Relaxed structures: GaAl2As3

In GaAl2As3, one As atom in 15 (next to 2 Al and 2 Ga) was replaced by P or Te. All runs used one cell of 30 atoms, in which the atoms and the lattice relaxed.

P substituting for As (next to 2 Al and 2 Ga) in GaAl2As3 (Imm2), 1 in 15, relaxed in PBEsol (VASP):
30
Lattice="-6.0037 6.0047 -2.8295 6.0037 6.0047 2.8295 8.0049 0 -5.659" pbc="T T T"
As 3.988 4.009 -7.081
As 3.988 8 -7.081
Ga -0.02 6.005 -5.668
Ga 4.004 6.005 -5.661
As 6.009 1.994 -4.263
As 1.992 6.005 -4.253
As 6.009 10.016 -4.263
As -2.021 6.005 -4.243
As 6.011 6.005 -4.244
As 10.027 6.005 -4.249
Al -2.002 4.002 -2.825
Al 2.005 4.012 -2.822
Al 6.013 3.994 -2.833
Al 9.994 4.005 -2.828
Al -2.002 8.007 -2.825
Al 2.005 7.997 -2.822
Al 6.013 8.015 -2.833
Al 9.994 8.004 -2.828
As 0.001 3.994 -1.41
As 4.016 4.012 -1.406
As 8 4.01 -1.394
As 0.001 8.015 -1.41
As 4.016 7.997 -1.406
As 8 7.999 -1.394
Al 0 1.946 -0.04
Ga 0.011 6.005 0.002
Ga 4.06 6.005 0.031
Ga 7.952 6.005 0.038
Al 0 10.063 -0.04
P 6.004 6.005 1.408

Te substituting for As (next to 2 Al and 2 Ga) in GaAl2As3 (Imm2), 1 in 15, relaxed in PBEsol (VASP):
30
Lattice="-6.0674 6.0548 -2.847 6.0674 6.0548 2.847 8.0863 0 -5.6865" pbc="T T T"
As 4.068 4.043 -7.092
As 4.068 8.067 -7.092
Ga 0.035 6.055 -5.67
Ga 4.035 6.055 -5.674
Ga 8.06 6.055 -5.69
Al 8.084 2.177 -5.562
Al 8.084 9.932 -5.562
As -1.973 6.055 -4.25
As 2.034 6.055 -4.252
As 6.052 6.055 -4.272
As 6.044 2.018 -4.231
As 10.059 6.055 -4.245
As 6.044 10.091 -4.231
Al -2.023 4.035 -2.841
Al 2.016 4.033 -2.848
Al 10.125 4.03 -2.842
Al 6.058 4.054 -2.845
Al -2.023 8.075 -2.841
Al 2.016 8.076 -2.848
Al 6.058 8.056 -2.845
Al 10.125 8.079 -2.842
As 8.092 4.011 -1.453
As 8.092 8.099 -1.453
As 4.034 4.011 -1.441
As -0.002 4.056 -1.435
As -0.002 8.054 -1.435
As 4.034 8.099 -1.441
Ga 3.828 6.055 -0.13
Ga 8.303 6.055 -0.137
Te 6.065 6.055 1.406
